Relaxed structures: TiO2

In TiO2 at 4 GPa, every O atom was replaced by S or Se. Each began in the structure of TiO2, and the atoms and the lattice relaxed at 4 GPa within its symmetry.

TiS2 (P42/nmc), at 4 GPa, relaxed in PBEsol (VASP):
{"group": "P4_2/nmc", "origin": 2, "cell": {"a": 4.132, "c": 5.943}, "sites": [["S", "4d", 0.25, 0.25, 0.0503], ["Ti", "2b", 0.25, 0.75, 0.75]]}

TiSe2 (P42/nmc), at 4 GPa, relaxed in PBEsol (VASP):
{"group": "P4_2/nmc", "origin": 2, "cell": {"a": 4.351, "c": 6.267}, "sites": [["Se", "4d", 0.25, 0.25, 0.0459], ["Ti", "2b", 0.25, 0.75, 0.75]]}
